Computed properties of Ru5Ga3 (Cmmm)

Ru5Ga3 was modelled from Ni5Ga3 (Cmmm) by replacing Ni by Ru.

Structure relaxed by PBE in the program VASP. Relaxed separately: the machine-learned potential MACE-MPA-0.

Computing times, on virtual CPUs of a shared server
Method | k-points | One run
PBE (VASP) | 7×7×10 | 3.7 min on 4 CPUs
MACE-MPA-0 | n/a | under 1 s on 1 CPU
One run is the wall time to compute the 8-atom cell from scratch, at fixed geometry with those k-points, plus any analysis of its bands, orbitals and charges, which differs between methods.

The cell's proportions changed by 28% as it relaxed. The density of states is a broadened average over interpolated bands, and can be 20% or more from the value at the Fermi level itself. The spins were started parallel, and another order may lie lower.

Property | Method and value
Formation energy (eV/atom) | PBE gives −0.100, MACE-MPA-0 gives −0.104
Spin moment per atom (μB) | PBE gives 0.26
Volume per atom (Å³) | PBE gives 14.06, MACE-MPA-0 gives 14.11
Bulk modulus (GPa) | MACE-MPA-0 gives 241
Density of states at E_F (states/eV per atom) | PBE gives 0.68

It has no band gap in PBE, and the states at the Fermi level are mainly Ru d.

At 0 K, MACE-MPA-0 finds it unstable, with imaginary vibration at the zone centre (down to 34i cm⁻¹).

data_Ru5Ga3
_symmetry_space_group_name_H-M 'Cmmm'
_symmetry_Int_Tables_number 65
_cell_length_a 6.073
_cell_length_b 8.597
_cell_length_c 4.307
_cell_angle_alpha 90
_cell_angle_beta 90
_cell_angle_gamma 90
loop_
_atom_site_label
_atom_site_fract_x
_atom_site_fract_y
_atom_site_fract_z
Ru1 0.2435 0 0.5
Ru2 0.25 0.25 0
Ru3 0 0.5 0
Ga1 0 0.2582 0.5
Ga2 0 0 0